Relaxed structures: RbLiMoO4

In RbLiMoO4, one Li atom in 4 was replaced by Zn, Pd or Cd. All runs used one cell of 28 atoms, in which the atoms and the lattice relaxed.

RbLiMoO4 (Cc), relaxed in r2SCAN:
{"group": "Cc", "cell": {"a": 9.717, "b": 5.669, "c": 10.033, "beta": 111.08}, "sites": [["Li", "4a", 0.3785, 0.2594, 0.1301], ["Mo", "4a", 0.2535, 0.2502, 0.7541], ["O", "4a", 0.0735, 0.3149, 0.6347], ["O", "4a", 0.2618, 0.2882, 0.9316], ["O", "4a", 0.2957, 0.0453, 0.2269], ["O", "4a", 0.3826, 0.4408, 0.7227], ["Rb", "4a", 0.4979, 0.281, 0.5009]]}

Zn substituting for Li in RbLiMoO4 (Cc), 1 in 4, spin-polarized, relaxed in r2SCAN:
28
Lattice="0.0171 5.6616 -0.0483 9.8326 0.0298 -0.034 -1.2881 2.9053 -9.3665" pbc="T T T"
Rb 3.576 7.013 -9.394
O 0.806 7.662 -8.763
O 5.773 4.463 -8.741
Mo 5.176 4.281 -7.096
Mo 0.237 7.201 -7.128
O 8.461 2.518 -6.887
O 4.62 2.633 -6.831
O 3.832 5.385 -6.841
O -0.315 5.45 -6.82
Zn 8.404 4.223 -6.011
Li 3.449 7.085 -5.968
O 1.607 7.421 -5.99
O 6.483 4.652 -5.912
Rb 1.86 4.474 -4.789
Rb 6.704 1.623 -4.7
O 3.935 1.295 -4.077
O 8.821 3.982 -4.107
Mo 3.38 1.448 -2.406
Mo 8.296 4.278 -2.417
O 2.043 6.005 -2.196
O 7.795 5.958 -2.233
O 2.849 3.103 -2.086
O 6.94 3.217 -2.037
O 4.725 1.071 -1.318
O 9.646 3.964 -1.338
Li 6.604 1.482 -1.231
Li 1.719 4.371 -1.215
Rb 0.104 1.257 -0.053

Zn substituting for Li in RbLiMoO4 (Cc), 1 in 4, spin-polarized, relaxed in PBEsol:
28
Lattice="0.017 5.653 -0.0241 9.7775 0.0294 -0.0446 -1.2707 2.861 -9.3428" pbc="T T T"
O 5.73 4.508 -8.723
O 0.843 7.523 -8.716
Mo 5.118 4.277 -7.078
Mo 0.264 7.128 -7.086
O -0.247 5.378 -6.891
O 8.497 2.484 -6.822
O 4.596 2.607 -6.82
O 3.748 5.365 -6.823
Zn 8.356 4.235 -5.984
O 6.446 4.652 -5.901
Li 3.434 7.057 -5.942
O 1.554 7.418 -5.896
Rb 6.635 1.616 -4.681
Rb 1.887 4.445 -4.703
O 8.844 4.012 -4.108
O 3.906 6.901 -4.091
Mo 3.354 1.429 -2.39
Mo 8.264 4.256 -2.416
O 7.766 5.942 -2.202
O 2.851 3.1 -2.093
O 6.891 3.185 -2.108
O 2.005 5.995 -2.131
O 4.7 1.042 -1.31
O 9.585 3.927 -1.292
Li 6.58 1.479 -1.238
Li 1.699 4.329 -1.206
Rb 0.03 1.208 -0.076
Rb 4.904 4.082 -0.044

Zn substituting for Li in RbLiMoO4 (Cc), 1 in 4, spin-polarized, relaxed in HSE06:
28
Lattice="0.0023 5.7298 -0.0419 9.9394 0.0045 0.0161 -1.3576 2.9326 -9.4397" pbc="T T T"
Rb 3.495 7.124 -9.433
O 5.743 4.497 -8.765
O 0.697 7.716 -8.818
Mo 0.175 7.262 -7.172
Mo 5.187 4.346 -7.118
O -0.374 5.519 -6.864
O 8.558 2.517 -6.831
O 4.581 2.732 -6.845
O 3.9 5.487 -6.83
O 1.573 7.479 -6.079
Zn 8.459 4.245 -6.009
O 6.522 4.678 -5.978
Li 3.422 7.196 -5.983
Rb 1.827 4.509 -4.847
Rb 6.72 1.588 -4.699
O 3.924 1.396 -4.081
O 8.859 4.075 -4.08
Mo 3.416 1.435 -2.401
Mo 8.366 4.301 -2.383
O 2.127 6 -2.207
O 7.838 5.95 -2.139
O 2.834 3.037 -1.983
O 7.054 3.206 -2.015
O 4.796 1.054 -1.381
O 9.734 3.977 -1.353
Li 6.674 1.475 -1.199
Li 1.716 4.384 -1.203
Rb 0.131 1.262 -0.059

Pd substituting for Li in RbLiMoO4 (Cc), 1 in 4, spin-polarized, relaxed in r2SCAN:
28
Lattice="0.0007 5.7585 0.0567 9.8208 0.0019 -0.1308 -1.2025 2.7856 -9.1734" pbc="T T T"
O 1.036 7.427 -8.53
O 5.844 4.574 -8.447
Mo 0.361 7.012 -6.953
O 8.688 2.151 -6.929
Mo 5.05 4.267 -6.896
O 0.108 5.221 -6.888
O 4.467 2.605 -6.843
O 3.692 5.377 -6.711
Pd 8.131 4.769 -6.092
Li 3.424 7.088 -5.803
O 1.519 7.434 -5.685
O 6.154 4.505 -5.502
Rb 6.817 1.711 -4.641
Rb 1.792 4.348 -4.616
O 4.011 1.301 -4.054
O 8.807 4.203 -4.066
Mo 3.442 1.407 -2.388
Mo 8.321 4.317 -2.363
O 2.848 3.041 -2.06
O 7.019 3.162 -2.055
O 2.133 6.004 -2.082
O 7.771 5.956 -1.981
O 4.789 1.074 -1.291
Li 6.663 1.49 -1.16
O -0.106 3.937 -1.216
Li 1.778 4.339 -1.188
Rb 0.132 1.149 -0.08
Rb 4.987 4.146 -0.121

Pd substituting for Li in RbLiMoO4 (Cc), 1 in 4, spin-polarized, relaxed in PBEsol:
28
Lattice="-0.021 5.7467 0.0662 9.7637 -0.0355 -0.1209 -1.215 2.769 -9.1504" pbc="T T T"
O 0.965 7.354 -8.496
O 5.815 4.558 -8.431
O 8.602 2.099 -6.889
Mo 5.049 4.247 -6.864
Mo 0.298 6.959 -6.91
O 4.465 2.585 -6.82
O 0.069 5.157 -6.837
O 3.68 5.346 -6.677
Pd 8.052 4.74 -6.056
Li 3.384 7.057 -5.778
O 1.474 7.398 -5.663
O 6.128 4.485 -5.441
Rb 6.765 1.695 -4.628
Rb 1.753 4.313 -4.603
O 8.729 4.184 -4.075
O 3.989 1.274 -4.039
Mo 3.415 1.383 -2.374
Mo 8.241 4.284 -2.365
O 6.92 3.148 -2.067
O 2.071 5.98 -2.065
O 2.835 3.023 -2.049
O 7.721 5.928 -1.959
O 4.752 1.029 -1.27
Li 6.62 1.471 -1.157
O -0.138 3.898 -1.234
Li 1.74 4.306 -1.185
Rb 0.119 1.116 -0.058
Rb 4.929 4.113 -0.093

Pd substituting for Li in RbLiMoO4 (Cc), 1 in 4, spin-polarized, relaxed in HSE06:
28
Lattice="0.0094 5.8254 0.0709 9.9938 0.0157 -0.0655 -1.2823 2.7946 -9.2864" pbc="T T T"
O 0.977 7.452 -8.619
O 5.775 4.609 -8.502
Mo 0.341 7.093 -7.025
O 8.865 2.195 -6.929
O 4.409 2.652 -6.928
Mo 5.035 4.284 -6.949
O 0.028 5.333 -6.905
O 3.732 5.424 -6.681
Pd 8.207 4.821 -6.092
Li 3.437 7.17 -5.834
O 1.524 7.52 -5.801
O 6.212 4.444 -5.624
Rb 1.73 4.352 -4.656
Rb 6.885 1.759 -4.601
O 4.023 1.405 -4.089
O 8.898 4.371 -3.993
Mo 3.521 1.411 -2.411
Mo 8.491 4.388 -2.283
O 2.284 6.023 -2.086
O 2.881 2.993 -1.997
O 7.235 3.198 -1.982
O 7.933 5.986 -1.813
O 4.918 1.084 -1.399
O -0.063 3.983 -1.294
Li 1.839 4.366 -1.189
Li 6.789 1.512 -1.117
Rb 0.194 1.185 -0.09
Rb 5.066 4.223 -0.083

Cd substituting for Li in RbLiMoO4 (Cc), 1 in 4, spin-polarized, relaxed in r2SCAN:
28
Lattice="0.1246 5.6922 -0.0635 10.0511 0.2173 -0.1337 -1.1739 2.9201 -9.4133" pbc="T T T"
O 1.246 7.762 -8.892
O 5.975 4.578 -8.72
O 0.258 5.559 -7.288
Mo 0.602 7.306 -7.315
Mo 5.16 4.332 -7.166
O 9.019 2.739 -7.088
O 4.596 2.664 -7.029
O 3.803 5.452 -7.006
Cd 8.602 4.792 -6.16
Li 3.639 7.155 -6.101
O 1.66 1.967 -5.99
O 6.314 4.61 -5.837
Rb 1.997 4.577 -4.78
Rb 6.789 1.906 -4.634
O 4.111 7.042 -4.245
O 9.172 4.047 -4.071
Mo 3.522 1.534 -2.488
Mo 8.675 4.398 -2.4
O 8.089 6.062 -2.287
O 3.019 3.203 -2.198
O 2.305 6.127 -2.205
O 7.387 3.277 -1.935
O 4.936 1.197 -1.475
Li 1.929 4.462 -1.287
Li 6.835 1.555 -1.208
O 0.03 4.013 -1.208
Rb 5.164 4.182 -0.193
Rb 0.066 1.264 -0.143

Cd substituting for Li in RbLiMoO4 (Cc), 1 in 4, spin-polarized, relaxed in PBEsol:
28
Lattice="0.091 5.7084 -0.0119 10.0628 0.1573 -0.1135 -1.2089 2.8517 -9.3221" pbc="T T T"
O 1.132 7.668 -8.734
O 5.93 4.623 -8.592
Mo 5.095 4.297 -7.065
O 0.228 5.439 -7.092
Mo 0.533 7.2 -7.138
O 4.523 2.626 -7.024
O 8.957 2.48 -6.91
O 3.739 5.415 -6.86
Cd 8.499 4.605 -6.19
Li 3.585 7.134 -5.988
O 1.624 1.888 -5.876
O 6.262 4.517 -5.727
Rb 1.926 4.495 -4.705
Rb 6.824 1.795 -4.599
O 4.044 1.4 -4.143
O 9.15 4.178 -4.053
Mo 3.56 1.475 -2.446
Mo 8.653 4.404 -2.359
O 2.338 6.03 -2.17
O 2.995 3.107 -2.067
O 8.111 6.07 -2.12
O 7.346 3.276 -1.975
O 4.976 1.126 -1.441
Li 6.858 1.566 -1.162
O -0.002 3.969 -1.211
Li 1.903 4.401 -1.225
Rb 0.16 1.241 -0.188
Rb 5.117 4.162 -0.145
